MgBeZn2Te4 (R3m)

MgBeZn2Te4 was built from MgBeZn2S4 (R3m; itself made from BeZn3S4 by substitution) by replacing S by Te.

Our DFT code relaxed the cell in HSE06, with our DFT code's soft PAW datasets, plane waves to 420 eV, Gaussian smearing of 0.02 eV, and energies, forces and stresses corrected to twice the k-points along each axis by r2SCAN's change. A copy was also relaxed with r2SCAN (our DFT code) and LDA+U (VASP; U = 7.5 eV on Zn d).

Computing times, on virtual CPUs of a shared AMD EPYC server
Method | k-points | One run
HSE06 (our DFT code) | 5×5×5 | 64 s on 4 CPUs
r2SCAN (our DFT code) | 7×7×7 | 93 s on 1 CPU
LDA+U (VASP) | 7×7×7 | not given
LAK (VASP) | 7×7×7 | not given
r2SCAN0 (VASP) | 4×4×4 | not given
One run is the wall time to compute the 8-atom cell from scratch, at fixed geometry with those k-points, plus any analysis of its bands, orbitals and charges, which differs between methods. Semilocal runs correct the energies, forces and stresses of HSE06 (our DFT code) for a coarse k-mesh, and a single run's time leaves them out.

Spin-orbit coupling is left out of the properties listed below, though the crystal holds Te.

Property | Method and value
Band gap (eV) | HSE06 gives 2.58, r2SCAN gives 2.20, LDA+U gives 1.94
Formation energy (eV/atom) | HSE06 gives −0.648, r2SCAN gives −0.620
Volume per atom (Å³) | HSE06 gives 28.43, r2SCAN gives 28.32, LDA+U gives 26.64
Harmonic-mean electron mass (m_e) | r2SCAN gives 0.152
Harmonic-mean hole mass (m_e) | r2SCAN gives 0.32, LDA+U gives 0.33

In HSE06 the gap is direct. r2SCAN0 typically makes a semiconductor's gap 0.7 eV too wide. The hybrid r2SCAN0 in the program VASP disagrees on the band gap, giving 3.58 eV. PBEsol in our DFT code disagrees on the formation energy, giving −0.451 eV/atom. LMBJ in the program VASP has no result, as it failed a test of convergence.

At 0 K, HSE06 finds no imaginary vibration at the zone centre.

The crystal is trigonal (R3m). Its primitive cell in extended XYZ format, in Å:
8
Lattice="2.1499 3.7237 0 -2.1499 3.7237 0 0 -2.4824 14.2063" pbc="T T T"
Be 0 4.965 3.443
Mg 0 2.482 6.971
Te 0 4.965 11.653
Te 0 0 8.089
Te 0 2.482 4.166
Te 0 4.965 1.013
Zn 0 0 0.097
Zn 0 0 10.739